Crystal record: IrCoCuAl3 (P4mm)

The starting structure is that of CoAl (Pm-3m), with 1/3 of the Co replaced by Ir and 1/3 of the Co replaced by Cu in one ordered arrangement.

PBEsol: plane-wave DFT (VASP), gave the structure
MACE-MPA-0: machine-learned potential, relaxed for itself
r2SCAN: meta-GGA DFT (VASP), at the PBEsol geometry

Computing times, on virtual CPUs of a shared server
Method | k-points | One run
PBEsol (VASP) | 12×12×4 | 3.6 min on 1 CPU
r2SCAN (VASP) | 12×12×4 | 3.2 min on 6 CPUs
MACE-MPA-0 | n/a | under 1 s on 1 CPU
One run is the wall time to compute the 6-atom cell from scratch, at fixed geometry with those k-points, plus any analysis of its bands, orbitals and charges, which differs between methods.

The plasma energy is the unscreened one, from the bands' slopes on the Fermi surface, which was sampled on a fine grid of its own, and not on the k-mesh. It is not the plasmon's energy, which is shifted by transitions between bands. Among metals that have been measured, Drude fits to optical data mostly come within 10% of such values for simple and noble metals. They are up to about 40% lower for transition metals and their compounds, and lower still for strongly correlated ones. The mean over directions is a root mean square. Spin-orbit coupling can matter with Ir: in tests on metals with 5d elements, it lowered the plasma energy by 5% typically and 17% at most. Bulk IrCoCuAl3 was computed with parallel spins. At its relaxed geometry under PBEsol, the lower of two antiparallel starts ends within 15 meV per magnetic atom, so the true order is left open.

Method | Formation energy (eV/atom) | Spin moment per atom (μB) | Volume per atom (Å³) | Drude plasma energy (mean over directions), in eV
PBEsol | −0.603 | 0.05 | 12.54 | 4.19
MACE-MPA-0 | −0.584 | n/a | 12.75 | n/a
r2SCAN | n/a | 0.09 | n/a | n/a

It has no band gap in PBEsol.

At 0 K, MACE-MPA-0 finds no imaginary vibration in a supercell of 24 atoms.

The crystal is tetragonal (P4mm). Its primitive cell in POSCAR format:
IrCoCuAl3
1.0
2.9155 0 0
0 2.9155 0
0 0 8.8537
Al Co Cu Ir
3 1 1 1
Direct
0 0 0.9858
0 0 0.3356
0 0 0.6778
0.5 0.5 0.8298
0.5 0.5 0.5084
0.5 0.5 0.1626